Relaxed structures: CdSbSnBr

In CdSbSnBr, every Br atom was replaced by Cl or I. Each began in the structure of CdSbSnBr, and the atoms and the lattice relaxed within its symmetry.

CdSbSnBr (Pmmn), unstable to distortion according to a learned potential, relaxed in PBEsol:
{"group": "Pmmn", "origin": 2, "cell": {"a": 4.037, "b": 4.308, "c": 12.588}, "sites": [["Br", "2b", 0.25, 0.75, 0.096], ["Cd", "2a", 0.25, 0.25, 0.5987], ["Sb", "2a", 0.25, 0.25, 0.3647], ["Sn", "2b", 0.25, 0.75, 0.8214]]}

CdSbSnI (Pmmn), held on the lattice of CdSbSnBr, relaxed in PBEsol:
{"group": "Pmmn", "origin": 2, "cell": {"a": 4.038, "b": 4.309, "c": 12.579}, "sites": [["Cd", "2a", 0.25, 0.25, 0.605], ["I", "2b", 0.25, 0.75, 0.0937], ["Sb", "2a", 0.25, 0.25, 0.3748], ["Sn", "2b", 0.25, 0.75, 0.8058]]}
